Relaxed structures: In2PAs

In In2PAs, one As atom in 9 (site 2 of 3) was replaced by Si, S or Se. All runs used one cell of 36 atoms, in which the atoms and the lattice relaxed.

In2PAs (P3m1), relaxed in LDA (VASP):
{"group": "P3m1", "cell": {"a": 4.184, "c": 20.664}, "sites": [["As", "1a", 0, 0, 0.3756], ["As", "1b", "1/3", "2/3", 0.2045], ["As", "1b", "1/3", "2/3", 0.5467], ["In", "1a", 0, 0, 0.1595], ["In", "1a", 0, 0, 0.502], ["In", "1a", 0, 0, 0.8354], ["In", "1b", "1/3", "2/3", 0.3308], ["In", "1b", "1/3", "2/3", 0.6734], ["In", "1b", "1/3", "2/3", 0.9976], ["P", "1a", 0, 0, 0.037], ["P", "1a", 0, 0, 0.7126], ["P", "1b", "1/3", "2/3", 0.8748]]}

Si substituting for As (site 2 of 3) in In2PAs (P3m1), 1 in 9, relaxed in LDA (VASP):
{"group": "P31m", "cell": {"a": 7.231, "c": 20.686}, "sites": [["As", "1a", 0, 0, 0.2055], ["As", "2b", "1/3", "2/3", 0.2044], ["As", "2b", "1/3", "2/3", 0.546], ["As", "3c", 0, 0.3349, 0.3763], ["In", "1a", 0, 0, 0.3322], ["In", "1a", 0, 0, 0.6705], ["In", "1a", 0, 0, 0.9966], ["In", "2b", "1/3", "2/3", 0.3308], ["In", "2b", "1/3", "2/3", 0.673], ["In", "2b", "1/3", "2/3", 0.9972], ["In", "3c", 0, 0.3251, 0.5037], ["In", "3c", 0, 0.3325, 0.1591], ["In", "3c", 0, 0.3339, 0.8348], ["P", "1a", 0, 0, 0.8745], ["P", "2b", "1/3", "2/3", 0.875], ["P", "3c", 0, 0.3326, 0.7127], ["P", "3c", 0, 0.333, 0.0369], ["Si", "1a", 0, 0, 0.5473]]}

S substituting for As (site 2 of 3) in In2PAs (P3m1), 1 in 9, relaxed in LDA (VASP):
{"group": "P31m", "cell": {"a": 7.274, "c": 20.543}, "sites": [["As", "1a", 0, 0, 0.2025], ["As", "2b", "1/3", "2/3", 0.2048], ["As", "2b", "1/3", "2/3", 0.5477], ["As", "3c", 0, 0.3306, 0.3756], ["In", "1a", 0, 0, 0.3289], ["In", "1a", 0, 0, 0.6758], ["In", "1a", 0, 0, 0.9984], ["In", "2b", "1/3", "2/3", 0.3318], ["In", "2b", "1/3", "2/3", 0.6754], ["In", "2b", "1/3", "2/3", 0.9972], ["In", "3c", 0, 0.3324, 0.8364], ["In", "3c", 0, 0.3337, 0.5022], ["In", "3c", 0, 0.335, 0.1592], ["P", "1a", 0, 0, 0.8744], ["P", "2b", "1/3", "2/3", 0.8733], ["P", "3c", 0, 0.3328, 0.7117], ["P", "3c", 0, 0.3342, 0.0359], ["S", "1a", 0, 0, 0.5469]]}

Se substituting for As (site 2 of 3) in In2PAs (P3m1), 1 in 9, relaxed in LDA (VASP):
{"group": "P31m", "cell": {"a": 7.311, "c": 20.513}, "sites": [["As", "1a", 0, 0, 0.2027], ["As", "2b", "1/3", "2/3", 0.2033], ["As", "2b", "1/3", "2/3", 0.5479], ["As", "3c", 0, 0.3323, 0.3736], ["In", "1a", 0, 0, 0.3295], ["In", "1a", 0, 0, 0.6805], ["In", "1a", 0, 0, 0.9987], ["In", "2b", "1/3", "2/3", 0.3303], ["In", "2b", "1/3", "2/3", 0.6764], ["In", "2b", "1/3", "2/3", 0.9985], ["In", "3c", 0, 0.3333, 0.8376], ["In", "3c", 0, 0.3338, 0.1594], ["In", "3c", 0, 0.3437, 0.5], ["P", "1a", 0, 0, 0.8743], ["P", "2b", "1/3", "2/3", 0.8742], ["P", "3c", 0, 0.3335, 0.0359], ["P", "3c", 0, 0.3344, 0.7124], ["Se", "1a", 0, 0, 0.5466]]}
